V3PtS7Te (R3m)

This crystal was built from Sn3PtS7Te (R3m; itself made from SnS2 by substitution) by replacing Sn by V.

We optimised the atoms and lattice with plane-wave r2SCAN in VASP, keeping the symmetry. For comparison we relaxed it with PBEsol (VASP) and the machine-learned potential SevenNet-0.

Computing times, on virtual CPUs of a shared Intel Xeon server
Method | k-points | One run
r2SCAN (VASP) | 5×5×5 | not given
r2SCAN (GPAW) | 5×5×5 | 7.2 min on 8 CPUs
PBEsol (VASP) | 5×5×5 | not given
LAK (VASP) | 5×5×5 | not given
rMGGAC (VASP) | 5×5×5 | not given
HSE06 (VASP) | 3×3×3 | not given
SevenNet-0 | n/a | under 1 s on 1 CPU
PBEsol+DMFT (w2dynamics) | 6×6×6 | not given
One run is the wall time to compute the 12-atom cell from scratch, at fixed geometry with those k-points, plus any analysis of its bands, orbitals and charges, which differs between methods. DMFT's k-points and times are for primitive cells, which can have fewer atoms, and one run covers its bands and all the iterations of its loop.

r2SCAN tends to overstate a metal's moments. The formation energy's elemental references include the S8 molecule. Bulk V3PtS7Te was computed with parallel spins. At its relaxed geometry under PBEsol, one antiparallel start ends about 15 meV per magnetic atom higher, and no other order was tried. That test may not hold for r2SCAN, which finds much larger moments.

The crystal is trigonal (R3m). Its primitive cell in extended XYZ format, in Å:
12
Lattice="5.5341 2.0179 3.4951 5.5341 -4.0358 0 5.5341 2.0179 -3.4951" pbc="T T T"
S 7.693 -1.014 -1.755
S 7.693 2.027 0
S 10.505 0 0
S 7.693 -1.014 1.755
S 4.763 0.891 1.543
S 4.763 -1.782 0
S 4.763 0.891 -1.543
V 8.996 0.873 1.512
V 8.996 -1.746 0
V 8.996 0.873 -1.512
Te 1.84 0 0
Pt 6.312 0 0

Property | r2SCAN | PBEsol | SevenNet-0
Formation energy (eV/atom) | −0.769 | −0.682 | −0.697
Spin moment per atom (μB) | 0.27 | 0.20 | n/a
Volume per atom (Å³) | 19.52 | 17.99 | 19.44
Bulk modulus (GPa) | n/a | n/a | 41

It has no band gap in r2SCAN, and the states at the Fermi level are mainly V d. Dynamical mean-field theory (PBEsol+DMFT in w2dynamics; U = 4.9 eV and J = 0.64 eV on V d; a static U of 3 eV on S p and 2 eV on Te p) describes the paramagnet at 600 K. Such results depend on U and J, and some true Mott insulators stay metals. The paramagnet is a metal whose quasiparticles are damped, so its mass enhancement is rough. It has a mass enhancement of 1.9 and unscreened d moments of up to 0.9 μB.

At 0 K, SevenNet-0 finds no imaginary vibration at the zone centre.